Monoclinic HfPbSi2CGe3 from first principles

This crystal was modelled from Sn2Si2CGe3 (Cm; itself made from SiGe by substitution) by replacing 50% of the Sn by Pb in an ordered pattern, then replacing Pb by Hf, then replacing Sn by Pb.

Method
The DFT code relaxed the cell in r2SCAN, with the DFT code's soft PAW datasets, plane waves to 500 eV, Gaussian smearing of 0.1 eV. A copy was also relaxed with the hybrid HSE06 and PBEsol.

Computing times, on virtual CPUs of a shared AMD EPYC server
Method | k-points | One run
r2SCAN | 10×10×6 | 4.1 min on 1 CPU
PBEsol | 10×10×6 | 2.3 min on 1 CPU
r2SCAN+SOC | 10×10×6 | 1.8 min on 6 CPUs
HSE06 | 8×8×5 | 77 s on 8 CPUs
One run is the wall time to compute the 8-atom cell from scratch, at fixed geometry with those k-points, plus any analysis of its bands, orbitals and charges, which differs between methods.

The formation energy's elemental references include diamond-cubic C. HSE06 tends to make a metal's bands too wide and its moments too large, so a GGA is often nearer to measurement. The density of states is a broadened average over interpolated bands, and can be 20% or more from the value at the Fermi level itself.

Structure
{"space_group": "Cm (No. 8)", "abc_angstrom": [13.54, 3.944, 6.325], "angles": [90, 98.3, 90], "sites": [["C", "2a", 0.3096, 0, 0.4326], ["Si", "2a", 0.0141, 0, 0.9924], ["Si", "2a", 0.26, 0, 0.69], ["Ge", "2a", 0.0858, 0, 0.6579], ["Ge", "2a", 0.5396, 0, 0.2303], ["Ge", "2a", 0.8327, 0, 0.8814], ["Hf", "2a", 0.4586, 0, 0.6128], ["Pb", "2a", 0.7496, 0, 0.2526]]}

Properties
Property | r2SCAN | HSE06 | PBEsol
Formation energy (eV/atom) | 0.289 | 0.338 | 0.299
Volume per atom (Å³) | 20.89 | 20.80 | 20.31
Bulk modulus (GPa) | n/a | n/a | 69
Density of states at E_F (states/eV per atom) | 0.12 | 0.07 | 0.26

It has no band gap in r2SCAN. It has none in HSE06 either.

Stability
At 0 K, r2SCAN finds no imaginary vibration at the zone centre. In r2SCAN it is unstable against its elements.